Relaxed structures: AlAs

The outermost plane of As on both faces of a (110) film of AlAs was replaced by N, P or Sb. The film has 12 atoms in its cell. They relaxed, at the in-plane lattice that an earlier step gave it.

A (110) film of AlAs, about 12 Å thick, relaxed in PBE (Quantum ESPRESSO):
12
Lattice="5.7359 0 0 0 4.0559 0 0 0 23.1397" pbc="T T F"
As 1.363 0 6.271
Al 2.525 2.028 7.007
Al 0.12 0 8.424
As 4.417 2.028 8.558
As 1.516 0 10.513
Al 2.964 2.028 10.595
Al 0.096 0 12.544
As 4.383 2.028 12.627
As 1.549 0 14.582
Al 2.988 2.028 14.716
Al 5.393 0 16.133
As 4.231 2.028 16.868

A (110) film of AlAs, about 12 Å thick, with N for the outermost As, relaxed in PBE (Quantum ESPRESSO):
12
Lattice="5.7359 0 0 0 4.0559 0 0 0 23.605" pbc="T T F"
N 1.643 0 7.451
Al 2.183 2.028 7.477
Al 0.174 0 8.599
As 4.403 2.028 8.622
As 1.497 0 10.779
Al 3.006 2.028 10.757
Al 0.138 0 12.848
As 4.365 2.028 12.826
As 1.535 0 14.983
Al 3.042 2.028 15.006
Al 5.051 0 16.128
N 4.511 2.028 16.154

A (110) film of AlAs, about 12 Å thick, with P for the outermost As, relaxed in PBE (Quantum ESPRESSO):
12
Lattice="5.7359 0 0 0 4.0559 0 0 0 23.605" pbc="T T F"
P 1.409 0 6.67
Al 2.478 2.028 7.277
Al 0.119 0 8.658
As 4.417 2.028 8.768
As 1.514 0 10.751
Al 2.969 2.028 10.819
Al 0.101 0 12.786
As 4.382 2.028 12.854
As 1.549 0 14.837
Al 2.987 2.028 14.947
Al 5.346 0 16.328
P 4.277 2.028 16.935

A (110) film of AlAs, about 12 Å thick, with Sb for the outermost As, relaxed in PBE (Quantum ESPRESSO):
12
Lattice="5.7359 0 0 0 4.0559 0 0 0 23.605" pbc="T T F"
Sb 1.302 0 6.221
Al 2.626 2.028 7.173
Al 0.113 0 8.649
As 4.414 2.028 8.833
As 1.507 0 10.734
Al 2.944 2.028 10.846
Al 0.076 0 12.759
As 4.375 2.028 12.871
As 1.546 0 14.772
Al 2.981 2.028 14.956
Al 5.493 0 16.432
Sb 4.17 2.028 17.384
